LaNaTi2O6 (P4/mmm)

LaNaTi2O6 was modelled from LaAgTi2O6 (P4/mmm; itself made from SrTiO3 by substitution) by replacing Ag by Na.

How was it computed?
We optimised the atoms and lattice with plane-wave PBE in VASP, keeping the symmetry. We then ran the hybrid HSE03 (our DFT code) on the result. For comparison we relaxed it with the machine-learned potential MACE-MPA-0.

Computing times, on virtual CPUs of a shared Intel Xeon (Granite Rapids) server
Method | k-points | One run
PBE (VASP) | 7×7×4 | not given
r2SCAN+D3(BJ) (our DFT code) | 7×7×4 | 36 s on 1 CPU
HSE03 (our DFT code) | 4×4×2 | 4 min on 1 CPU
MACE-MPA-0 | n/a | under 1 s on 1 CPU
One run is the wall time to compute the 10-atom cell from scratch, at fixed geometry with those k-points, plus any analysis of its bands, orbitals and charges, which differs between methods.

A machine-learned potential finds that this structure, once disturbed, distorts and gains at least 14 meV per atom.

What does the calculation predict?
Property | Method and value
Band gap (eV) | PBE gives 1.93, HSE03 gives 3.15
Formation energy (eV/atom) | PBE gives −3.061, MACE-MPA-0 gives −3.194
Volume per atom (Å³) | PBE gives 11.92, MACE-MPA-0 gives 11.96
Bulk modulus (GPa) | MACE-MPA-0 gives 189
Shear modulus (GPa) | MACE-MPA-0 gives 96
Highest TO phonon at Γ (cm⁻¹) | MACE-MPA-0 gives 781

In PBE the gap is indirect; the valence edge is mainly O p; the conduction edge is mainly Ti d.

What has been measured?
A sample of this composition has been made, with a cell that fits I4/mcm (quoted by Tolman et al., 2017).

What is known of its stability?
At 0 K, PBE in our DFT code finds it unstable, with imaginary vibration at the zone centre (down to 77i cm⁻¹).

Where are the atoms?
The crystal is tetragonal (P4/mmm). Its primitive cell in POSCAR format:
LaNaTi2O6
1.0
-3.8922 0 0
0 -3.8922 0
0 0 7.8708
O Ti Na La
6 2 1 1
Direct
0 0.5 0.2669
0.5 0 0.2669
0.5 0.5 0
0 0.5 0.7331
0.5 0 0.7331
0.5 0.5 0.5
0.5 0.5 0.2406
0.5 0.5 0.7594
0 0 0
0 0 0.5

Ti has 6 O at 1.89 to 2.04 Å.